Relaxed structures: AgHgAsS3

In AgHgAsS3, every S atom was replaced by O or Te. Each began in the structure of AgHgAsS3, and the atoms and the lattice relaxed within its symmetry.

AgHgAsS3 (Cc), relaxed in r2SCAN+D3(BJ):
{"group": "Cc", "cell": {"a": 6.659, "b": 11.257, "c": 7.748, "beta": 114.94}, "sites": [["Ag", "4a", 0.4999, 0.4807, 0.2483], ["As", "4a", 0.0238, 0.3506, 0.7907], ["Hg", "4a", 0.0221, 0.3198, 0.2808], ["S", "4a", 0.3958, 0.3723, 0.9402], ["S", "4a", 0.4289, 0.0068, 0.9238], ["S", "4a", 0.4701, 0.2891, 0.4839]]}

AgHgAsO3 (Cc), relaxed in PBEsol:
{"group": "Cc", "cell": {"a": 5.507, "b": 10.323, "c": 6.532, "beta": 107.63}, "sites": [["Ag", "4a", 0.0068, 0.0309, 0.266], ["As", "4a", 0.4631, 0.1511, 0.6979], ["Hg", "4a", 0.4679, 0.1731, 0.1931], ["O", "4a", 0.0317, 0.2346, 0.014], ["O", "4a", 0.0663, 0.4867, 0.0827], ["O", "4a", 0.1237, 0.131, 0.5788]]}

AgHgAsO3 (Cc), relaxed in r2SCAN+D3(BJ):
{"group": "Cc", "cell": {"a": 5.487, "b": 10.401, "c": 6.48, "beta": 107.0}, "sites": [["Ag", "4a", 0.0022, 0.0259, 0.2745], ["As", "4a", 0.464, 0.1536, 0.6954], ["Hg", "4a", 0.4698, 0.1704, 0.1894], ["O", "4a", 0.0328, 0.2337, 0.0119], ["O", "4a", 0.0627, 0.4827, 0.0784], ["O", "4a", 0.1279, 0.1344, 0.5828]]}

AgHgAsTe3 (Cc), relaxed in PBEsol:
{"group": "Cc", "cell": {"a": 7.534, "b": 12.296, "c": 8.054, "beta": 116.5}, "sites": [["Ag", "4a", 0.4976, 0.2436, 0.7513], ["As", "4a", 0.0138, 0.4085, 0.765], ["Hg", "4a", 0.497, 0.4232, 0.2824], ["Te", "4a", 0.261, 0.2459, 0.9344], ["Te", "4a", 0.2613, 0.4366, 0.4874], ["Te", "4a", 0.2964, 0.1131, 0.4471]]}

AgHgAsTe3 (Cc), relaxed in r2SCAN+D3(BJ):
{"group": "Cc", "cell": {"a": 7.52, "b": 12.497, "c": 8.391, "beta": 116.51}, "sites": [["Ag", "4a", 0.0024, 0.0136, 0.7495], ["As", "4a", 0.0106, 0.3487, 0.7758], ["Hg", "4a", 0.0382, 0.3199, 0.2901], ["Te", "4a", 0.3992, 0.3692, 0.9414], ["Te", "4a", 0.4197, 0.0092, 0.927], ["Te", "4a", 0.4705, 0.3014, 0.4838]]}
